Crystal record: Nb2WCN2 (I4mm)

Nb2WCN2 was modelled from Nb2VCN2 (I4mm; itself made from NbN by substitution) by replacing V by W.

We optimised the atoms and lattice with plane-wave r2SCAN in VASP, keeping the symmetry. For comparison we relaxed it with PBEsol (VASP) and the machine-learned potential SevenNet-l3i5.

Computing times, on virtual CPUs of a shared Intel Xeon server
Method | k-points | One run
r2SCAN (VASP) | 12×12×12 | not given
r2SCAN (GPAW) | 12×12×12 | 19 min on 8 CPUs
PBEsol (VASP) | 12×12×12 | not given
MS2 (VASP) | 12×12×12 | not given
SevenNet-l3i5 | n/a | under 1 s on 1 CPU
One run is the wall time to compute the 6-atom cell from scratch, at fixed geometry with those k-points, plus any analysis of its bands, orbitals and charges, which differs between methods.

A machine-learned potential finds that this structure, once disturbed, distorts and gains at least 44 meV per atom. The formation energy's elemental references include diamond-cubic C. The density of states is a broadened average over interpolated bands, and can be 20% or more from the value at the Fermi level itself.

The crystal is tetragonal (I4mm). Its primitive cell in POSCAR format:
Nb2WCN2
1.0
0 -3.1015 0
-3.1015 0 0
1.5507 -1.5507 -6.7944
C N W Nb
1 2 1 2
Direct
0.6652 0.3348 0.6696
0.0019 0.9981 0.9962
0.3473 0.6527 0.3054
0.8131 0.1869 0.3738
0.1635 0.8365 0.6729
0.509 0.491 0.9821

Formation energy (eV/atom): r2SCAN gives −0.598, PBEsol gives −0.639, SevenNet-l3i5 gives −0.507
Volume per atom (Å³): r2SCAN gives 10.89, PBEsol gives 10.51, SevenNet-l3i5 gives 10.93
Density of states at E_F (states/eV per atom): r2SCAN gives 0.39, PBEsol gives 0.52

It has no band gap in r2SCAN, and the states at the Fermi level are mainly Nb d and W d.

At 0 K, SevenNet-l3i5 finds it unstable against strain.